Relaxed structures: Mg2GaAl3O8

One point defect at a time was put into Mg2GaAl3O8: O vacancy (next to 3 Al and 1 Mg); Al vacancy. The perfect cell has 28 atoms. Its lattice was held, and the atoms relaxed.

Mg2GaAl3O8 (R-3m), relaxed in r2SCAN+D3(BJ):
{"group": "R-3m", "cell": {"a": 5.724, "c": 14.18}, "sites": [["Al", "9d", 0, 0.5, 0.5], ["Ga", "3a", 0, 0, 0], ["Mg", "6c", 0, 0, 0.3747], ["O", "6c", 0, 0, 0.2368], ["O", "18h", 0.031, 0.5155, 0.7575]]}

A neutral O vacancy (next to 3 Al and 1 Mg) in Mg2GaAl3O8 (R-3m), 28-atom cell, relaxed in r2SCAN:
27
Lattice="-5.7418 0 0 2.8709 -4.9726 0 -2.8709 -1.6575 9.4818" pbc="T T T"
Mg -2.871 -1.658 0.596
O -2.871 -3.479 1.315
O -4.448 -0.747 1.315
O -1.294 -0.747 1.315
O 0 -3.315 1.373
Al -4.31 -4.142 2.379
Al -1.432 -4.142 2.379
Al -5.742 -1.661 2.379
O 0 -4.815 3.455
O -4.443 -2.565 3.455
O -1.299 -2.565 3.455
Mg -2.871 -1.658 4.159
Ga -5.742 -3.315 4.757
Mg -2.871 -4.973 5.19
O -4.432 -4.071 6.031
O -1.31 -4.071 6.031
O -5.742 -1.803 6.031
O -2.871 -1.658 6.119
Al 0 -4.974 7.107
Al -4.305 -2.486 7.107
Al -1.436 -2.486 7.107
O -5.742 -3.315 8.111
O -4.445 -5.881 8.198
O -1.297 -5.881 8.198
O -2.871 -3.155 8.198
Mg -2.871 -4.973 8.878
Ga -2.871 -1.658 9.48

A neutral O vacancy (next to 3 Al and 1 Mg) in Mg2GaAl3O8 (R-3m), 28-atom cell, relaxed in PBEsol:
27
Lattice="-5.7567 0 0 2.8783 -4.9854 0 -2.8783 -1.6618 9.507" pbc="T T T"
Mg -2.878 -1.662 0.597
O -2.878 -3.487 1.321
O -4.459 -0.749 1.321
O -1.297 -0.749 1.321
O 0 -3.324 1.376
Al -1.434 -4.152 2.386
Al 1.434 -4.152 2.386
Al 0 -1.668 2.386
O 0 -4.828 3.465
O -4.453 -2.571 3.465
O -1.303 -2.571 3.465
Mg -2.878 -1.662 4.174
Ga -5.757 -3.324 4.772
Mg -2.878 -4.985 5.188
O -4.441 -4.083 6.047
O -1.316 -4.083 6.047
O -5.757 -1.804 6.047
O -2.878 -1.662 6.136
Al 0 -4.987 7.125
Al -4.316 -2.492 7.125
Al -1.44 -2.492 7.125
O -5.757 -3.324 8.133
O -4.455 -5.896 8.22
O -1.301 -5.896 8.22
O -2.878 -3.164 8.22
Mg -2.878 -4.985 8.901
Ga -2.878 -1.662 9.504

A neutral O vacancy (next to 3 Al and 1 Mg) in Mg2GaAl3O8 (R-3m), 28-atom cell, relaxed in r2SCAN+D3(BJ):
27
Lattice="-5.7238 0 0 2.8619 -4.957 0 -2.8619 -1.6523 9.4533" pbc="T T T"
Mg -2.862 -1.652 0.593
O -2.862 -3.466 1.311
O -4.432 -0.746 1.311
O -1.291 -0.746 1.311
O 0 -3.305 1.369
Al -4.295 -4.13 2.373
Al -1.429 -4.13 2.373
Al -5.724 -1.655 2.373
O 0 -4.802 3.446
O -4.427 -2.556 3.446
O -1.296 -2.556 3.446
Mg -2.862 -1.652 4.149
Ga -5.724 -3.305 4.743
Mg -2.862 -4.957 5.164
O -4.416 -4.06 6.011
O -1.308 -4.06 6.011
O -5.724 -1.794 6.011
O -2.862 -1.652 6.1
Al 0 -4.958 7.085
Al -4.292 -2.478 7.085
Al -1.432 -2.478 7.085
O -5.724 -3.305 8.087
O -4.429 -5.862 8.175
O -1.295 -5.862 8.175
O -2.862 -3.147 8.175
Mg -2.862 -4.957 8.853
Ga -2.862 -1.652 9.452

A neutral Al vacancy in Mg2GaAl3O8 (R-3m), 28-atom cell, spin-polarized, relaxed in r2SCAN+D3(BJ):
{"group": "C2/m", "cell": {"a": 9.914, "b": 5.724, "c": 10.014, "beta": 109.27}, "sites": [["Al", "2a", 0, 0, 0], ["Al", "4e", 0.25, 0.25, 0], ["Al", "4f", 0.25, 0.25, 0.5], ["Ga", "4i", 0.25, 0, 0.2507], ["Mg", "4i", 0.0599, 0, 0.6895], ["Mg", "4i", 0.0618, 0.5, 0.182], ["O", "4i", 0.1324, 0, 0.8949], ["O", "4i", 0.1429, 0, 0.3851], ["O", "4i", 0.1441, 0.5, 0.8849], ["O", "4i", 0.1529, 0.5, 0.3861], ["O", "8j", 0.128, 0.2258, 0.1115], ["O", "8j", 0.1436, 0.2585, 0.6214]]}
